Relaxed structures: K2TaNbO6

The crystal structure of K2TaNbO6 was changed from Amm2 to Fm-3m or P4/mmm. The composition was held, and the atoms and the lattice relaxed within each structure's symmetry.

K2TaNbO6 (P4/mmm), relaxed in PBEsol (ABINIT):
{"group": "P4/mmm", "cell": {"a": 3.981, "c": 7.963}, "sites": [["K", "2h", 0.5, 0.5, 0.2509], ["Nb", "1b", 0, 0, 0.5], ["O", "2e", 0, 0.5, 0.5], ["O", "2f", 0, 0.5, 0], ["O", "2g", 0, 0, 0.2497], ["Ta", "1a", 0, 0, 0]]}
